Relaxed structures: TiPtPd2Si4

Shear strain was applied to TiPtPd2Si4 between [010] and [001]. The strain is the decrease of the right angle between them, in hundredths of a radian. Indices refer to the conventional cell of the ordered crystal (Pm). Only the atoms relaxed in the strained cells.

TiPtPd2Si4 (Pm), +2.25% shear strain between [010] and [001], relaxed in PBE (GPAW):
8
Lattice="-0.0004 -0.0432 5.8482 3.2029 0.0368 0 0.0719 6.5314 -0.0031" pbc="T T T"
Pd 1.619 1.318 0
Pt 3.253 5.291 0.022
Si 3.216 2.949 1.005
Si 1.65 6.147 1.917
Ti 1.621 1.992 2.89
Pd 0.058 4.468 2.933
Si 0.02 0.295 3.975
Si 1.662 3.682 4.791

TiPtPd2Si4 (Pm), +4.5% shear strain between [010] and [001], relaxed in PBE (GPAW):
8
Lattice="-0.0009 -0.0432 5.8482 3.2029 0.0736 0 0.1439 6.5314 -0.0031" pbc="T T T"
Pd 1.637 1.34 0.001
Pt 3.304 5.328 0.023
Si 3.23 2.988 1.007
Si 1.695 6.165 1.912
Ti 1.642 2.008 2.889
Pd 0.114 4.469 2.933
Si 0.042 0.294 3.978
Si 1.721 3.7 4.789

TiPtPd2Si4 (Pm), +6.75% shear strain between [010] and [001], relaxed in PBE (GPAW):
8
Lattice="-0.0013 -0.0432 5.8482 3.2029 0.1104 -0.0001 0.2158 6.5314 -0.0031" pbc="T T T"
Pd 1.656 1.362 0.002
Pt 3.356 5.362 0.021
Si 3.243 3.027 1.01
Si 1.741 6.182 1.904
Ti 1.659 2.022 2.888
Pd 0.17 4.471 2.933
Si 0.064 0.297 3.988
Si 1.782 3.716 4.787
